Relaxed structures: Fe6AlSn

In Fe6AlSn, every Al atom was replaced by Ga, Ge, In or Tl. Each began in the structure of Fe6AlSn, and the atoms and the lattice relaxed within its symmetry.

Fe6AlSn (P4/mmm), spin-polarized, relaxed in WC (GPAW):
{"group": "P4/mmm", "cell": {"a": 4.058, "c": 5.962}, "sites": [["Al", "1b", 0, 0, 0.5], ["Fe", "1a", 0, 0, 0], ["Fe", "1d", 0.5, 0.5, 0.5], ["Fe", "4i", 0, 0.5, 0.264], ["Sn", "1c", 0.5, 0.5, 0]]}

Fe6GaSn (P4/mmm), spin-polarized, relaxed in PBEsol (VASP):
{"group": "P4/mmm", "cell": {"a": 4.025, "c": 6.008}, "sites": [["Fe", "1a", 0, 0, 0], ["Fe", "1d", 0.5, 0.5, 0.5], ["Fe", "4i", 0, 0.5, 0.265], ["Ga", "1b", 0, 0, 0.5], ["Sn", "1c", 0.5, 0.5, 0]]}

Fe6GeSn (P4/mmm), spin-polarized, relaxed in PBEsol (VASP):
{"group": "P4/mmm", "cell": {"a": 4.013, "c": 5.993}, "sites": [["Fe", "1a", 0, 0, 0], ["Fe", "1d", 0.5, 0.5, 0.5], ["Fe", "4i", 0, 0.5, 0.2668], ["Ge", "1b", 0, 0, 0.5], ["Sn", "1c", 0.5, 0.5, 0]]}

Fe6TlSn (P4/mmm), held on the lattice of Fe6AlSn, spin-polarized, relaxed in PBEsol (VASP):
{"group": "P4/mmm", "cell": {"a": 4.048, "c": 5.919}, "sites": [["Fe", "1a", 0, 0, 0], ["Fe", "1d", 0.5, 0.5, 0.5], ["Fe", "4i", 0, 0.5, 0.2442], ["Sn", "1c", 0.5, 0.5, 0], ["Tl", "1b", 0, 0, 0.5]]}
